Relaxed structures: Al4NP2As

In Al4NP2As, a fraction x of the As atoms was replaced by Sb. Every composition used one cell of 16 atoms with 2 of these sites, and the atoms and the lattice relaxed.

Al8N2P4SbAs (Amm2), relaxed in PBEsol (VASP):
{"group": "Amm2", "cell": {"a": 7.669, "b": 7.415, "c": 10.343}, "sites": [["Al", "4c", 0.2946, 0, 0.4865], ["Al", "4c", 0.3051, 0, 0.993], ["Al", "4d", 0, 0.2358, 0.2181], ["Al", "4e", 0.5, 0.2473, 0.7889], ["As", "2a", 0, 0, 0.3791], ["N", "2b", 0.5, 0, 0.3789], ["N", "2b", 0.5, 0, 0.8788], ["P", "8f", 0.2794, 0.2488, 0.6277], ["Sb", "2a", 0, 0, 0.8795]]}

Al4NP2Sb (Pmm2), relaxed in r2SCAN (VASP):
{"group": "Pmm2", "cell": {"a": 3.743, "b": 7.781, "c": 5.223}, "sites": [["Al", "1c", 0.5, 0, 0.5798], ["Al", "1d", 0.5, 0.5, 0.4227], ["Al", "2g", 0, 0.3055, 0.015], ["N", "1b", 0, 0.5, 0.2383], ["P", "2h", 0.5, 0.2818, 0.744], ["Sb", "1a", 0, 0, 0.2411]]}
